Relaxed structures: AlPO4

Films of AlPO4 with (001) faces were cut to different thicknesses. Each has the bulk's composition, and bare surfaces. The in-plane lattice was held at the bulk's, and all atoms relaxed.

The (001) surface of AlPO4 (P21), 4.5 Å film, relaxed in PBEsol (Quantum ESPRESSO):
12
Lattice="5.035 0 0 0 8.4224 0 0 0 17.2485" pbc="T T F"
O 3.585 8.038 7.428
O 3.976 4.622 7.578
O 2.644 1.963 7.84
P 2.727 0.519 8.36
O 1.298 0.012 8.537
Al 2.787 3.572 8.457
O 1.217 4.223 8.712
Al 4.763 7.783 8.791
P 4.823 4.731 8.888
O 4.907 6.174 9.409
O 3.575 0.411 9.671
O 3.966 3.826 9.821

The (001) surface of AlPO4 (P21), 13.4 Å film, relaxed in PBEsol (Quantum ESPRESSO):
36
Lattice="5.035 0 0 0 8.4224 0 0 0 26.1534" pbc="T T F"
O 4.482 4.539 8.047
O 3.097 1.927 8.158
O 4.035 7.94 8.207
O 1.597 0.09 8.841
Al 3.248 3.494 8.813
P 3.062 0.514 8.85
O 1.727 4.242 9.206
P 0.301 4.782 9.313
Al 0.157 7.983 9.739
O 0.265 6.165 9.877
O 3.732 0.663 10.253
O 4.468 3.764 10.269
O 0.883 8.216 11.393
Al 4.586 3.502 12.098
O 0.078 1.92 12.527
O 0.694 4.726 12.556
P 0.555 0.471 12.708
O 3.005 3.873 12.653
P 1.957 4.682 13.445
O 4.542 8.084 13.501
O 1.818 0.514 13.598
O 2.434 6.131 13.627
Al 2.961 7.713 14.056
O 1.629 4.005 14.76
O 3.815 4.874 15.9
O 3.079 7.976 15.884
O 2.247 1.954 16.276
Al 2.355 3.772 16.415
P 2.211 0.571 16.84
O 0.785 0.031 16.947
O 0.915 4.301 17.313
P 4.485 4.725 17.303
Al 4.299 7.705 17.34
O 3.512 3.729 17.947
O 4.451 6.139 17.995
O 3.065 0.328 18.107
